NbRhPt3 (Cmcm)

The starting structure is a calculated one from the Open Quantum Materials Database.

Method
Our DFT code relaxed the cell in r2SCAN, with our DFT code's soft PAW datasets, plane waves to 500 eV, Gaussian smearing of 0.1 eV. That geometry also served for the hybrid HSE06 (our DFT code). A copy was also relaxed with PBEsol (our DFT code) and the machine-learned potential PET-OMat-S.

Computing times, on virtual CPUs of a shared AMD EPYC server
Method | k-points | One run
r2SCAN (our DFT code) | 9×8×8 | 2.1 min on 1 CPU
r2SCAN (VASP) | 9×8×8 | not given
PBEsol (our DFT code) | 9×8×8 | 87 s on 1 CPU
r2SCAN-L (VASP) | 9×8×8 | not given
r2SCAN+SOC (our DFT code) | 9×8×8 | 2 min on 6 CPUs
HSE06 (our DFT code) | 9×8×8 | 94 s on 16 CPUs
PET-OMat-S | n/a | under 1 s on 1 CPU
One run is the wall time to compute the 10-atom cell from scratch, at fixed geometry with those k-points, plus any analysis of its bands, orbitals and charges, which differs between methods.

HSE06 tends to make a metal's bands too wide and its moments too large, so a GGA is often nearer to measurement. The density of states is a broadened average over interpolated bands, and can be 20% or more from the value at the Fermi level itself.

Structure
The crystal is orthorhombic, Cmcm (No. 63), with a = 3.920 Å, b = 20.029 Å, c = 3.889 Å. Its sites are Nb 4c (0, 0.1513, 3/4); Rh 4c (0, 0.6467, 1/4); Pt 4c (0, 0.4490, 1/4), 4c (0, 0.2502, 1/4), 4c (0, 0.0548, 1/4).

Stability
At 0 K, PBEsol finds no imaginary vibration at the zone centre.

Properties
Property | r2SCAN | HSE06 | PBEsol | PET-OMat-S
Formation energy (eV/atom) | −0.591 | n/a | −0.561 | −0.536
Volume per atom (Å³) | 15.26 | n/a | 15.00 | 15.61
Bulk modulus (GPa) | n/a | n/a | 280 | 243
Density of states at E_F (states/eV per atom) | 0.77 | 0.61 | 0.81 | n/a
Shear modulus (GPa) | n/a | n/a | 119 | 99
Debye temperature from elasticity (K) | n/a | n/a | 354 | 326
Highest phonon at Γ (cm⁻¹) | n/a | n/a | 223 | 209

It has no band gap in r2SCAN, and the states at the Fermi level are mainly Pt d and Rh d. It has none in HSE06 either.